Relaxed structures: InGa3As3Sb

Films of InGa3As3Sb with (010) faces were cut to different thicknesses. Each has the bulk's composition, and bare surfaces. Indices refer to the conventional cell of the ordered crystal (Cm). The in-plane lattice was held at the bulk's, and all atoms relaxed.

The (010) surface of InGa3As3Sb (Cm), 6.2 Å film, relaxed in PBEsol:
24
Lattice="7.2106 -0.0002 0 -2.35 13.5824 0 0 0 17.161" pbc="T T F"
Sb 3.859 12.723 6.129
As 1.15 5.863 6.192
As 3.49 2.722 6.346
As -1.057 9.331 6.375
In 3.692 0.155 6.805
Ga -0.894 6.953 6.873
Ga 1.277 3.553 6.98
Ga 3.95 10.224 6.955
As -0.237 2.399 8.58
Ga 4.527 3.118 8.58
Sb 4.732 5.762 8.58
In 2.083 6.664 8.58
As 2.298 9.328 8.58
Ga -0.135 10.056 8.58
As -0.188 12.553 8.58
Ga 4.715 13.458 8.58
Ga 1.277 3.553 10.181
Ga 3.95 10.224 10.206
Ga -0.894 6.953 10.288
In 3.692 0.155 10.356
As 3.49 2.722 10.815
As -1.057 9.331 10.786
As 1.15 5.863 10.969
Sb 3.859 12.723 11.032
